Relaxed structures: TiTaO4

In strained TiTaO4, one Ta atom in 4 was replaced by Sb or Bi. All runs used one cell of 24 atoms, in which the atoms and the lattice normal to the strained plane relaxed.

TiTaO4 (Cmmm), under -1% of biaxial strain in the (100) plane ({110} on the underlying tetragonal axes), spin-polarized, relaxed in PBEsol (VASP):
{"group": "Cmmm", "cell": {"a": 6.642, "b": 6.68, "c": 2.954}, "sites": [["O", "4g", 0.1994, 0, 0], ["O", "4j", 0, 0.2958, 0.5], ["Ta", "2b", 0, 0.5, 0], ["Ti", "2d", 0, 0, 0.5]]}

Sb substituting for Ta in TiTaO4 (Cmmm), under -1% of biaxial strain in the (100) plane ({110} on the underlying tetragonal axes), 1 in 4, spin-polarized, relaxed in PBEsol (VASP):
{"group": "Immm", "cell": {"a": 6.68, "b": 6.713, "c": 11.815}, "sites": [["O", "4g", 0, 0.1985, 0], ["O", "4h", 0, 0.1835, 0.5], ["O", "8l", 0, 0.1996, 0.2488], ["O", "8m", 0.2062, 0.5, 0.1223], ["O", "8m", 0.2072, 0.5, 0.3617], ["Sb", "2b", 0, 0.5, 0.5], ["Ta", "2d", 0, 0.5, 0], ["Ta", "4j", 0, 0.5, 0.2443], ["Ti", "4i", 0, 0, 0.1257], ["Ti", "4i", 0, 0, 0.3766]]}

Bi substituting for Ta in TiTaO4 (Cmmm), under -1% of biaxial strain in the (100) plane ({110} on the underlying tetragonal axes), 1 in 4, spin-polarized, relaxed in PBEsol (VASP):
{"group": "Immm", "cell": {"a": 6.68, "b": 6.776, "c": 11.815}, "sites": [["Bi", "2b", 0, 0.5, 0.5], ["O", "4g", 0, 0.1987, 0], ["O", "4h", 0, 0.1754, 0.5], ["O", "8l", 0, 0.2016, 0.2506], ["O", "8m", 0.205, 0.5, 0.1212], ["O", "8m", 0.2153, 0.5, 0.354], ["Ta", "2d", 0, 0.5, 0], ["Ta", "4j", 0, 0.5, 0.2439], ["Ti", "4i", 0, 0, 0.1258], ["Ti", "4i", 0, 0, 0.3754]]}
